Relaxed structures: In4S3Se2Te

In In4S3Se2Te, every In atom was replaced by Al, Ga or Sb. Each began in the structure of In4S3Se2Te, and the atoms and the lattice relaxed within its symmetry.

Ga4S3Se2Te (Cm), unstable to distortion according to a learned potential, relaxed in rev-vdW-DF2 (VASP):
{"group": "Cm", "cell": {"a": 6.446, "b": 3.666, "c": 18.827, "beta": 95.94}, "sites": [["Ga", "2a", 0.0992, 0.5, 0.3965], ["Ga", "2a", 0.1903, 0, 0.1212], ["Ga", "2a", 0.2783, 0.5, 0.9095], ["Ga", "2a", 0.3458, 0, 0.5706], ["S", "2a", 0.0147, 0, 0.4906], ["S", "2a", 0.0385, 0.5, 0.1753], ["S", "2a", 0.2566, 0, 0.3379], ["Se", "2a", 0.1413, 0, 0.9949], ["Se", "2a", 0.4255, 0, 0.8394], ["Te", "2a", 0.2098, 0.5, 0.664]]}

Ga4S3Se2Te (Cm), held on the lattice of In4S3Se2Te, relaxed in rev-vdW-DF2 (VASP):
{"group": "Cm", "cell": {"a": 6.914, "b": 3.907, "c": 18.879, "beta": 90.07}, "sites": [["Ga", "2a", 0.1293, 0.5, 0.9147], ["Ga", "2a", 0.3146, 0, 0.5884], ["Ga", "2a", 0.4463, 0.5, 0.3927], ["Ga", "2a", 0.4745, 0.5, 0.1232], ["S", "2a", 0.1181, 0.5, 0.3358], ["S", "2a", 0.2992, 0, 0.4699], ["S", "2a", 0.3071, 0, 0.1711], ["Se", "2a", 0.2972, 0, 0.8488], ["Se", "2a", 0.4687, 0.5, 0.9966], ["Te", "2a", 0.1452, 0.5, 0.6587]]}
